Relaxed structures: Fe4Pd4Ni5

The outermost plane of Fe on both faces of a (100) film of Fe4Pd4Ni5 was replaced by Mn, Co or Pt. The film has 26 atoms in its cell. They relaxed, at the in-plane lattice that an earlier step gave it.

A (100) film of Fe4Pd4Ni5, about 9 Å thick (on the ordered crystal's own axes), spin-polarized, relaxed in PBEsol:
26
Lattice="3.6126 0 0 0 9.3497 0 0 0 21.8316" pbc="T T F"
Fe 1.806 5.793 6.707
Ni 0 4.301 7.123
Pd 0 0.942 7.315
Fe 1.806 2.759 7.254
Pd 1.806 8.126 7.655
Ni 0 6.367 8.278
Ni 1.806 4.673 8.75
Ni 0 2.962 9.086
Pd 1.806 1.18 9.29
Pd 0 8.561 9.621
Fe 1.806 6.794 9.98
Ni 0 5.078 10.394
Fe 1.806 3.301 10.746
Fe 0 1.374 11.085
Ni 1.806 8.946 11.438
Fe 0 7.231 11.852
Pd 1.806 5.464 12.211
Pd 0 3.495 12.542
Ni 1.806 1.713 12.746
Ni 0 0.002 13.082
Ni 1.806 7.657 13.554
Pd 0 5.899 14.177
Pd 1.806 3.733 14.517
Fe 0 1.916 14.578
Ni 1.806 0.373 14.709
Fe 0 8.231 15.125

A (100) film of Fe4Pd4Ni5, about 9 Å thick (on the ordered crystal's own axes), spin-polarized, relaxed in r2SCAN:
26
Lattice="3.6126 0 0 0 9.3497 0 0 0 21.8316" pbc="T T F"
Fe 1.806 5.736 6.592
Ni 0 4.264 7.064
Fe 1.806 2.74 7.169
Pd 0 0.932 7.254
Pd 1.806 8.097 7.578
Ni 0 6.357 8.187
Ni 1.806 4.669 8.692
Ni 0 2.972 9.09
Pd 1.806 1.179 9.268
Pd 0 8.535 9.595
Fe 1.806 6.773 9.919
Ni 0 5.123 10.371
Fe 1.806 3.339 10.735
Fe 0 1.336 11.097
Ni 1.806 8.901 11.461
Fe 0 7.251 11.913
Pd 1.806 5.49 12.237
Pd 0 3.496 12.564
Ni 1.806 1.703 12.741
Ni 0 0.006 13.14
Ni 1.806 7.667 13.645
Pd 0 5.928 14.253
Pd 1.806 3.743 14.577
Fe 0 1.935 14.663
Ni 1.806 0.411 14.767
Fe 0 8.289 15.239

A (100) film of Fe4Pd4Ni5, about 9 Å thick (on the ordered crystal's own axes), with Mn for the outermost Fe, spin-polarized, relaxed in PBEsol:
26
Lattice="3.6126 0 0 0 9.3497 0 0 0 21.4188" pbc="T T F"
Mn 1.806 5.824 6.365
Ni 0 4.248 6.914
Pd 0 0.951 7.118
Fe 1.806 2.755 7.068
Pd 1.806 8.142 7.456
Ni 0 6.357 8.068
Ni 1.806 4.66 8.537
Ni 0 2.951 8.9
Pd 1.806 1.167 9.101
Pd 0 8.543 9.425
Fe 1.806 6.775 9.726
Ni 0 5.093 10.174
Fe 1.806 3.31 10.53
Fe 0 1.364 10.889
Ni 1.806 8.932 11.245
Fe 0 7.249 11.692
Pd 1.806 5.482 11.994
Pd 0 3.508 12.318
Ni 1.806 1.724 12.519
Ni 0 0.015 12.882
Ni 1.806 7.668 13.351
Pd 0 5.883 13.963
Pd 1.806 3.724 14.301
Fe 0 1.92 14.351
Ni 1.806 0.427 14.505
Mn 0 8.2 15.054

A (100) film of Fe4Pd4Ni5, about 9 Å thick (on the ordered crystal's own axes), with Mn for the outermost Fe, spin-polarized, relaxed in r2SCAN:
26
Lattice="3.6126 0 0 0 9.3497 0 0 0 21.4188" pbc="T T F"
Mn 1.806 5.785 6.221
Ni 0 4.232 6.886
Fe 1.806 2.769 6.963
Pd 0 0.948 7.057
Pd 1.806 8.121 7.391
Ni 0 6.353 7.995
Ni 1.806 4.654 8.5
Ni 0 2.957 8.902
Pd 1.806 1.172 9.072
Pd 0 8.529 9.395
Fe 1.806 6.76 9.694
Ni 0 5.127 10.161
Fe 1.806 3.342 10.52
Fe 0 1.333 10.898
Ni 1.806 8.898 11.258
Fe 0 7.264 11.724
Pd 1.806 5.496 12.023
Pd 0 3.503 12.346
Ni 1.806 1.718 12.517
Ni 0 0.021 12.918
Ni 1.806 7.672 13.424
Pd 0 5.904 14.028
Pd 1.806 3.727 14.361
Ni 1.806 0.443 14.533
Fe 0 1.905 14.456
Mn 0 8.239 15.198

A (100) film of Fe4Pd4Ni5, about 9 Å thick (on the ordered crystal's own axes), with Co for the outermost Fe, spin-polarized, relaxed in PBEsol:
26
Lattice="3.6126 0 0 0 9.3497 0 0 0 21.4188" pbc="T T F"
Co 1.806 5.808 6.542
Ni 0 4.316 6.923
Fe 1.806 2.749 7.045
Pd 0 0.936 7.103
Pd 1.806 8.124 7.451
Ni 0 6.36 8.091
Ni 1.806 4.656 8.551
Ni 0 2.96 8.873
Pd 1.806 1.178 9.077
Pd 0 8.561 9.417
Fe 1.806 6.789 9.769
Ni 0 5.076 10.193
Fe 1.806 3.297 10.547
Fe 0 1.378 10.872
Ni 1.806 8.949 11.226
Fe 0 7.236 11.65
Pd 1.806 5.464 12.001
Pd 0 3.496 12.341
Ni 1.806 1.715 12.546
Ni 0 0.019 12.868
Ni 1.806 7.664 13.328
Pd 0 5.901 13.968
Pd 1.806 3.739 14.316
Fe 0 1.926 14.374
Ni 1.806 0.359 14.496
Co 0 8.216 14.877

A (100) film of Fe4Pd4Ni5, about 9 Å thick (on the ordered crystal's own axes), with Co for the outermost Fe, spin-polarized, relaxed in r2SCAN:
26
Lattice="3.6126 0 0 0 9.3497 0 0 0 21.4188" pbc="T T F"
Co 1.806 5.791 6.44
Ni 0 4.266 6.847
Pd 0 0.94 7.041
Fe 1.806 2.733 6.988
Pd 1.806 8.12 7.381
Ni 0 6.358 7.989
Ni 1.806 4.645 8.509
Ni 0 2.973 8.877
Pd 1.806 1.177 9.063
Pd 0 8.538 9.397
Fe 1.806 6.776 9.711
Ni 0 5.123 10.164
Fe 1.806 3.342 10.528
Fe 0 1.333 10.891
Ni 1.806 8.902 11.254
Fe 0 7.249 11.708
Pd 1.806 5.486 12.022
Pd 0 3.498 12.356
Ni 1.806 1.702 12.542
Ni 0 0.03 12.91
Ni 1.806 7.667 13.43
Pd 0 5.904 14.038
Fe 0 1.942 14.431
Pd 1.806 3.735 14.378
Ni 1.806 0.408 14.572
Co 0 8.234 14.979

A (100) film of Fe4Pd4Ni5, about 9 Å thick (on the ordered crystal's own axes), with Pt for the outermost Fe, spin-polarized, relaxed in PBEsol:
26
Lattice="3.6126 0 0 0 9.3497 0 0 0 21.4188" pbc="T T F"
Pt 1.806 5.805 6.335
Ni 0 4.222 6.897
Pd 0 0.954 7.102
Fe 1.806 2.737 7.058
Pd 1.806 8.181 7.463
Ni 0 6.343 8.091
Ni 1.806 4.639 8.562
Ni 0 2.956 8.901
Pd 1.806 1.172 9.089
Pd 0 8.551 9.431
Fe 1.806 6.786 9.732
Ni 0 5.09 10.187
Fe 1.806 3.322 10.537
Fe 0 1.353 10.882
Ni 1.806 8.935 11.232
Fe 0 7.239 11.687
Pd 1.806 5.473 11.987
Pd 0 3.503 12.329
Ni 1.806 1.718 12.518
Ni 0 0.036 12.857
Ni 1.806 7.682 13.328
Pd 0 5.843 13.956
Pd 1.806 3.72 14.317
Fe 0 1.938 14.361
Ni 1.806 0.453 14.522
Pt 0 8.22 15.083

A (100) film of Fe4Pd4Ni5, about 9 Å thick (on the ordered crystal's own axes), with Pt for the outermost Fe, spin-polarized, relaxed in r2SCAN:
26
Lattice="3.6126 0 0 0 9.3497 0 0 0 21.4188" pbc="T T F"
Pt 1.806 5.77 6.247
Fe 1.806 2.715 6.946
Ni 0 4.213 6.868
Pd 0 0.947 7.021
Pd 1.806 8.167 7.401
Ni 0 6.332 8.031
Ni 1.806 4.638 8.506
Ni 0 2.96 8.894
Pd 1.806 1.185 9.044
Pd 0 8.546 9.398
Fe 1.806 6.776 9.707
Ni 0 5.106 10.18
Fe 1.806 3.344 10.535
Fe 0 1.331 10.884
Ni 1.806 8.918 11.239
Fe 0 7.248 11.712
Pd 1.806 5.478 12.021
Pd 0 3.49 12.375
Ni 1.806 1.715 12.525
Ni 0 0.037 12.912
Ni 1.806 7.693 13.388
Pd 0 5.857 14.018
Pd 1.806 3.728 14.397
Fe 0 1.959 14.473
Ni 1.806 0.462 14.551
Pt 0 8.254 15.172
